Relaxed structures: LaGa2

In LaGa2, a fraction x of the La atoms was replaced by Y. Every composition used one cell of 9 atoms with 3 of these sites, and the atoms and the lattice relaxed.

LaGa2 (P6/mmm), relaxed in BEEF-vdW (VASP):
{"group": "P6/mmm", "cell": {"a": 4.351, "c": 4.455}, "sites": [["Ga", "2d", "1/3", "2/3", 0.5], ["La", "1a", 0, 0, 0]]}

La2YGa6 (R-3m), relaxed in PBEsol (our DFT code):
{"group": "R-3m", "cell": {"a": 7.348, "c": 12.791}, "sites": [["Ga", "18g", 0, 0.3345, 0.5], ["La", "6c", 0, 0, 0.3337], ["Y", "3a", 0, 0, 0]]}

La2YGa6 (R-3m), relaxed in BEEF-vdW (VASP):
{"group": "R-3m", "cell": {"a": 7.475, "c": 13.013}, "sites": [["Ga", "18g", 0, 0.3345, 0.5], ["La", "6c", 0, 0, 0.3335], ["Y", "3a", 0, 0, 0]]}

La2YGa6 (R-3m), relaxed in HSE06 (our DFT code):
{"group": "R-3m", "cell": {"a": 7.411, "c": 13.062}, "sites": [["Ga", "18g", 0, 0.3344, 0.5], ["La", "6c", 0, 0, 0.3339], ["Y", "3a", 0, 0, 0]]}

LaY2Ga6 (R-3m), relaxed in PBEsol (our DFT code):
{"group": "R-3m", "cell": {"a": 7.284, "c": 12.454}, "sites": [["Ga", "18g", 0, 0.332, 0.5], ["La", "3a", 0, 0, 0], ["Y", "6c", 0, 0, 0.3329]]}

LaY2Ga6 (R-3m), relaxed in BEEF-vdW (VASP):
{"group": "R-3m", "cell": {"a": 7.407, "c": 12.656}, "sites": [["Ga", "18g", 0, 0.3318, 0.5], ["La", "3a", 0, 0, 0], ["Y", "6c", 0, 0, 0.3329]]}

YGa2 (P6/mmm), relaxed in BEEF-vdW (VASP):
{"group": "P6/mmm", "cell": {"a": 4.232, "c": 4.096}, "sites": [["Ga", "2d", "1/3", "2/3", 0.5], ["Y", "1a", 0, 0, 0]]}
